Relaxed structures: Zr2Pt3Se10

In Zr2Pt3Se10, one Se atom in 30 (site 4 of 5) was replaced by Cl, As or Sb. All runs used one cell of 45 atoms, in which the atoms and the lattice relaxed.

Zr2Pt3Se10 (P-3m1), relaxed in r2SCAN+rVV10:
{"group": "P-3m1", "cell": {"a": 3.74, "c": 28.435}, "sites": [["Pt", "1a", 0, 0, 0], ["Pt", "2c", 0, 0, 0.4088], ["Se", "2d", "1/3", "2/3", 0.0454], ["Se", "2d", "1/3", "2/3", 0.2606], ["Se", "2d", "1/3", "2/3", 0.4539], ["Se", "2d", "1/3", "2/3", 0.6369], ["Se", "2d", "1/3", "2/3", 0.8516], ["Zr", "2c", 0, 0, 0.2044]]}

Zr2Pt3Se10 (P-3m1), relaxed in HSE06+D3(BJ):
{"group": "P-3m1", "cell": {"a": 3.697, "c": 26.815}, "sites": [["Pt", "1a", 0, 0, 0], ["Pt", "2c", 0, 0, 0.4103], ["Se", "2d", "1/3", "2/3", 0.1459], ["Se", "2d", "1/3", "2/3", 0.3624], ["Se", "2d", "1/3", "2/3", 0.5425], ["Se", "2d", "1/3", "2/3", 0.7353], ["Se", "2d", "1/3", "2/3", 0.9523], ["Zr", "2c", 0, 0, 0.2052]]}

Cl substituting for Se (site 4 of 5) in Zr2Pt3Se10 (P-3m1), 1 in 30, relaxed in r2SCAN+D3(BJ):
{"group": "P31m", "cell": {"a": 6.457, "c": 28.523}, "sites": [["Cl", "1a", 0, 0, 0.1524], ["Pt", "3c", 0, 0.3333, 0.592], ["Pt", "3c", 0, 0.3334, 0.4085], ["Pt", "3c", 0, 0.3335, 0.999], ["Se", "1a", 0, 0, 0.3629], ["Se", "1a", 0, 0, 0.5468], ["Se", "1a", 0, 0, 0.7397], ["Se", "1a", 0, 0, 0.9537], ["Se", "2b", "1/3", "2/3", 0.1472], ["Se", "2b", "1/3", "2/3", 0.3629], ["Se", "2b", "1/3", "2/3", 0.5468], ["Se", "2b", "1/3", "2/3", 0.7397], ["Se", "2b", "1/3", "2/3", 0.9536], ["Se", "3c", 0, 0.6667, 0.6377], ["Se", "3c", 0, 0.6667, 0.8516], ["Se", "3c", 0, 0.6667, 0.4537], ["Se", "3c", 0, 0.6673, 0.0445], ["Se", "3c", 0, 0.6722, 0.2603], ["Zr", "3c", 0, 0.3333, 0.7956], ["Zr", "3c", 0, 0.3491, 0.205]]}

Cl substituting for Se (site 4 of 5) in Zr2Pt3Se10 (P-3m1), 1 in 30, relaxed in rVV10:
{"group": "P31m", "cell": {"a": 6.58, "c": 28.375}, "sites": [["Cl", "1a", 0, 0, 0.1519], ["Pt", "3c", 0, 0.3333, 0.5923], ["Pt", "3c", 0, 0.3334, 0.4085], ["Pt", "3c", 0, 0.3335, 0.999], ["Se", "1a", 0, 0, 0.3616], ["Se", "1a", 0, 0, 0.5457], ["Se", "1a", 0, 0, 0.7386], ["Se", "1a", 0, 0, 0.9525], ["Se", "2b", "1/3", "2/3", 0.146], ["Se", "2b", "1/3", "2/3", 0.3614], ["Se", "2b", "1/3", "2/3", 0.5457], ["Se", "2b", "1/3", "2/3", 0.7386], ["Se", "2b", "1/3", "2/3", 0.9523], ["Se", "3c", 0, 0.6666, 0.8525], ["Se", "3c", 0, 0.6667, 0.4551], ["Se", "3c", 0, 0.6667, 0.6393], ["Se", "3c", 0, 0.6674, 0.0459], ["Se", "3c", 0, 0.6728, 0.261], ["Zr", "3c", 0, 0.3333, 0.7956], ["Zr", "3c", 0, 0.351, 0.2048]]}

Cl substituting for Se (site 4 of 5) in Zr2Pt3Se10 (P-3m1), 1 in 30, relaxed in r2SCAN+rVV10:
{"group": "P31m", "cell": {"a": 6.461, "c": 28.617}, "sites": [["Cl", "1a", 0, 0, 0.1525], ["Pt", "3c", 0, 0.3333, 0.5919], ["Pt", "3c", 0, 0.3334, 0.4086], ["Pt", "3c", 0, 0.3335, 0.9991], ["Se", "1a", 0, 0, 0.3631], ["Se", "1a", 0, 0, 0.5468], ["Se", "1a", 0, 0, 0.7397], ["Se", "1a", 0, 0, 0.9539], ["Se", "2b", "1/3", "2/3", 0.1473], ["Se", "2b", "1/3", "2/3", 0.363], ["Se", "2b", "1/3", "2/3", 0.5468], ["Se", "2b", "1/3", "2/3", 0.7397], ["Se", "2b", "1/3", "2/3", 0.9537], ["Se", "3c", 0, 0.6667, 0.6375], ["Se", "3c", 0, 0.6667, 0.8515], ["Se", "3c", 0, 0.6667, 0.4537], ["Se", "3c", 0, 0.6673, 0.0445], ["Se", "3c", 0, 0.6721, 0.2602], ["Zr", "3c", 0, 0.3333, 0.7956], ["Zr", "3c", 0, 0.349, 0.2051]]}

Cl substituting for Se (site 4 of 5) in Zr2Pt3Se10 (P-3m1), 1 in 30, relaxed in HSE06+D3(BJ):
{"group": "P31m", "cell": {"a": 6.386, "c": 26.961}, "sites": [["Cl", "1a", 0, 0, 0.8492], ["Pt", "3c", 0, 0.6664, 0.0014], ["Pt", "3c", 0, 0.6666, 0.5893], ["Pt", "3c", 0, "2/3", 0.4097], ["Se", "1a", 0, 0, 0.0488], ["Se", "1a", 0, 0, 0.265], ["Se", "1a", 0, 0, 0.4569], ["Se", "1a", 0, 0, 0.6371], ["Se", "2b", "1/3", "2/3", 0.0491], ["Se", "2b", "1/3", "2/3", 0.265], ["Se", "2b", "1/3", "2/3", 0.4569], ["Se", "2b", "1/3", "2/3", 0.6373], ["Se", "2b", "1/3", "2/3", 0.8548], ["Se", "3c", 0, 0.3278, 0.7351], ["Se", "3c", 0, 0.3325, 0.9537], ["Se", "3c", 0, 0.3333, 0.5421], ["Se", "3c", 0, 0.3333, 0.3618], ["Se", "3c", 0, 0.3334, 0.1465], ["Zr", "3c", 0, 0.6522, 0.7938], ["Zr", "3c", 0, 0.6667, 0.2057]]}

As substituting for Se (site 4 of 5) in Zr2Pt3Se10 (P-3m1), 1 in 30, relaxed in r2SCAN+D3(BJ):
{"group": "P31m", "cell": {"a": 6.481, "c": 27.83}, "sites": [["As", "1a", 0, 0, 0.8544], ["Pt", "3c", 0, 0.6667, 0.9951], ["Pt", "3c", 0, 0.6667, 0.4106], ["Pt", "3c", 0, 0.6667, 0.5946], ["Se", "1a", 0, 0, 0.0417], ["Se", "1a", 0, 0, 0.26], ["Se", "1a", 0, 0, 0.4565], ["Se", "1a", 0, 0, 0.6411], ["Se", "2b", "1/3", "2/3", 0.0414], ["Se", "2b", "1/3", "2/3", 0.26], ["Se", "2b", "1/3", "2/3", 0.4565], ["Se", "2b", "1/3", "2/3", 0.641], ["Se", "2b", "1/3", "2/3", 0.8535], ["Se", "3c", 0, 0.3315, 0.9489], ["Se", "3c", 0, 0.3333, 0.1458], ["Se", "3c", 0, 0.3333, 0.5486], ["Se", "3c", 0, 0.3333, 0.364], ["Se", "3c", 0, 0.3353, 0.7395], ["Zr", "3c", 0, 0.6667, 0.2028], ["Zr", "3c", 0, 0.6725, 0.7972]]}

As substituting for Se (site 4 of 5) in Zr2Pt3Se10 (P-3m1), 1 in 30, relaxed in rVV10:
{"group": "P31m", "cell": {"a": 6.602, "c": 27.927}, "sites": [["As", "1a", 0, 0, 0.855], ["Pt", "3c", 0, 0.6667, 0.4091], ["Pt", "3c", 0, 0.6667, 0.9966], ["Pt", "3c", 0, 0.6668, 0.5944], ["Se", "1a", 0, 0, 0.0441], ["Se", "1a", 0, 0, 0.2607], ["Se", "1a", 0, 0, 0.4562], ["Se", "1a", 0, 0, 0.642], ["Se", "2b", "1/3", "2/3", 0.0438], ["Se", "2b", "1/3", "2/3", 0.2607], ["Se", "2b", "1/3", "2/3", 0.4562], ["Se", "2b", "1/3", "2/3", 0.6419], ["Se", "2b", "1/3", "2/3", 0.8539], ["Se", "3c", 0, 0.3314, 0.9494], ["Se", "3c", 0, 0.3332, 0.1455], ["Se", "3c", 0, 0.3333, 0.3615], ["Se", "3c", 0, 0.3333, 0.5473], ["Se", "3c", 0, 0.3355, 0.739], ["Zr", "3c", 0, 0.6667, 0.203], ["Zr", "3c", 0, 0.673, 0.7972]]}

As substituting for Se (site 4 of 5) in Zr2Pt3Se10 (P-3m1), 1 in 30, relaxed in r2SCAN+rVV10:
{"group": "P31m", "cell": {"a": 6.486, "c": 27.92}, "sites": [["As", "1a", 0, 0, 0.8544], ["Pt", "3c", 0, 0.6667, 0.4106], ["Pt", "3c", 0, 0.6667, 0.995], ["Pt", "3c", 0, 0.6667, 0.5947], ["Se", "1a", 0, 0, 0.0415], ["Se", "1a", 0, 0, 0.2599], ["Se", "1a", 0, 0, 0.4564], ["Se", "1a", 0, 0, 0.6411], ["Se", "2b", "1/3", "2/3", 0.0412], ["Se", "2b", "1/3", "2/3", 0.2599], ["Se", "2b", "1/3", "2/3", 0.4564], ["Se", "2b", "1/3", "2/3", 0.641], ["Se", "2b", "1/3", "2/3", 0.8534], ["Se", "3c", 0, 0.3315, 0.949], ["Se", "3c", 0, 0.3333, 0.1459], ["Se", "3c", 0, 0.3333, 0.5488], ["Se", "3c", 0, 0.3333, 0.3641], ["Se", "3c", 0, 0.3353, 0.7396], ["Zr", "3c", 0, 0.6667, 0.2028], ["Zr", "3c", 0, 0.6724, 0.7972]]}

As substituting for Se (site 4 of 5) in Zr2Pt3Se10 (P-3m1), 1 in 30, relaxed in HSE06+D3(BJ):
{"group": "P31m", "cell": {"a": 6.407, "c": 26.459}, "sites": [["As", "1a", 0, 0, 0.8569], ["Pt", "3c", 0, 0.3332, 0.5929], ["Pt", "3c", 0, 0.3333, 0.4114], ["Pt", "3c", 0, 0.3334, 0.9958], ["Se", "1a", 0, 0, 0.0442], ["Se", "1a", 0, 0, 0.264], ["Se", "1a", 0, 0, 0.4592], ["Se", "1a", 0, 0, 0.6415], ["Se", "2b", "1/3", "2/3", 0.0439], ["Se", "2b", "1/3", "2/3", 0.264], ["Se", "2b", "1/3", "2/3", 0.4592], ["Se", "2b", "1/3", "2/3", 0.6414], ["Se", "2b", "1/3", "2/3", 0.8555], ["Se", "3c", 0, 0.6642, 0.7357], ["Se", "3c", 0, 0.6666, 0.5452], ["Se", "3c", 0, 0.6667, 0.3629], ["Se", "3c", 0, 0.6668, 0.1437], ["Se", "3c", 0, 0.669, 0.9476], ["Zr", "3c", 0, 0.3271, 0.7964], ["Zr", "3c", 0, 0.3333, 0.2037]]}

Sb substituting for Se (site 4 of 5) in Zr2Pt3Se10 (P-3m1), 1 in 30, relaxed in r2SCAN+D3(BJ):
{"group": "P31m", "cell": {"a": 6.487, "c": 27.947}, "sites": [["Pt", "3c", 0, 0.3323, 0.0036], ["Pt", "3c", 0, 0.3333, 0.4067], ["Pt", "3c", 0, 0.3333, 0.5903], ["Sb", "1a", 0, 0, 0.1356], ["Se", "1a", 0, 0, 0.3605], ["Se", "1a", 0, 0, 0.5446], ["Se", "1a", 0, 0, 0.7401], ["Se", "1a", 0, 0, 0.9564], ["Se", "2b", "1/3", "2/3", 0.1467], ["Se", "2b", "1/3", "2/3", 0.3605], ["Se", "2b", "1/3", "2/3", 0.5446], ["Se", "2b", "1/3", "2/3", 0.7402], ["Se", "2b", "1/3", "2/3", 0.9579], ["Se", "3c", 0, 0.6667, 0.6366], ["Se", "3c", 0, 0.6667, 0.4524], ["Se", "3c", 0, 0.6669, 0.8538], ["Se", "3c", 0, 0.6694, 0.2603], ["Se", "3c", 0, 0.6698, 0.0497], ["Zr", "3c", 0, 0.3334, 0.797], ["Zr", "3c", 0, 0.3362, 0.2039]]}

Sb substituting for Se (site 4 of 5) in Zr2Pt3Se10 (P-3m1), 1 in 30, relaxed in rVV10:
{"group": "P31m", "cell": {"a": 6.608, "c": 28.063}, "sites": [["Pt", "3c", 0, 0.3323, 0.0015], ["Pt", "3c", 0, 0.3333, 0.4071], ["Pt", "3c", 0, 0.3333, 0.5915], ["Sb", "1a", 0, 0, 0.1362], ["Se", "1a", 0, 0, 0.3598], ["Se", "1a", 0, 0, 0.5447], ["Se", "1a", 0, 0, 0.7391], ["Se", "1a", 0, 0, 0.9535], ["Se", "2b", "1/3", "2/3", 0.1471], ["Se", "2b", "1/3", "2/3", 0.3598], ["Se", "2b", "1/3", "2/3", 0.5447], ["Se", "2b", "1/3", "2/3", 0.7391], ["Se", "2b", "1/3", "2/3", 0.9549], ["Se", "3c", 0, 0.6666, 0.6388], ["Se", "3c", 0, 0.6667, 0.4539], ["Se", "3c", 0, 0.667, 0.8537], ["Se", "3c", 0, 0.6692, 0.0487], ["Se", "3c", 0, 0.6693, 0.2617], ["Zr", "3c", 0, 0.3334, 0.7965], ["Zr", "3c", 0, 0.3365, 0.2048]]}

Sb substituting for Se (site 4 of 5) in Zr2Pt3Se10 (P-3m1), 1 in 30, relaxed in r2SCAN+rVV10:
{"group": "P31m", "cell": {"a": 6.491, "c": 28.048}, "sites": [["Pt", "3c", 0, 0.3323, 0.0036], ["Pt", "3c", 0, 0.3333, 0.4066], ["Pt", "3c", 0, 0.3333, 0.5904], ["Sb", "1a", 0, 0, 0.1357], ["Se", "1a", 0, 0, 0.3605], ["Se", "1a", 0, 0, 0.5448], ["Se", "1a", 0, 0, 0.7403], ["Se", "1a", 0, 0, 0.9566], ["Se", "2b", "1/3", "2/3", 0.1467], ["Se", "2b", "1/3", "2/3", 0.3605], ["Se", "2b", "1/3", "2/3", 0.5448], ["Se", "2b", "1/3", "2/3", 0.7403], ["Se", "2b", "1/3", "2/3", 0.958], ["Se", "3c", 0, 0.6667, 0.6365], ["Se", "3c", 0, 0.6667, 0.4522], ["Se", "3c", 0, 0.6669, 0.8537], ["Se", "3c", 0, 0.6694, 0.2602], ["Se", "3c", 0, 0.6696, 0.0496], ["Zr", "3c", 0, 0.3334, 0.7971], ["Zr", "3c", 0, 0.3363, 0.2039]]}

Sb substituting for Se (site 4 of 5) in Zr2Pt3Se10 (P-3m1), 1 in 30, relaxed in HSE06+D3(BJ):
{"group": "P31m", "cell": {"a": 6.41, "c": 26.623}, "sites": [["Pt", "3c", 0, 0.3323, 0.0022], ["Pt", "3c", 0, 0.3333, 0.4087], ["Pt", "3c", 0, 0.3333, 0.5894], ["Sb", "1a", 0, 0, 0.1349], ["Se", "1a", 0, 0, 0.3606], ["Se", "1a", 0, 0, 0.5419], ["Se", "1a", 0, 0, 0.7358], ["Se", "1a", 0, 0, 0.9532], ["Se", "2b", "1/3", "2/3", 0.1452], ["Se", "2b", "1/3", "2/3", 0.3605], ["Se", "2b", "1/3", "2/3", 0.5419], ["Se", "2b", "1/3", "2/3", 0.7359], ["Se", "2b", "1/3", "2/3", 0.9547], ["Se", "3c", 0, 0.6666, 0.6375], ["Se", "3c", 0, 0.6667, 0.4561], ["Se", "3c", 0, 0.6671, 0.8554], ["Se", "3c", 0, 0.6688, 0.265], ["Se", "3c", 0, 0.6691, 0.0503], ["Zr", "3c", 0, 0.3334, 0.7957], ["Zr", "3c", 0, 0.3362, 0.2055]]}
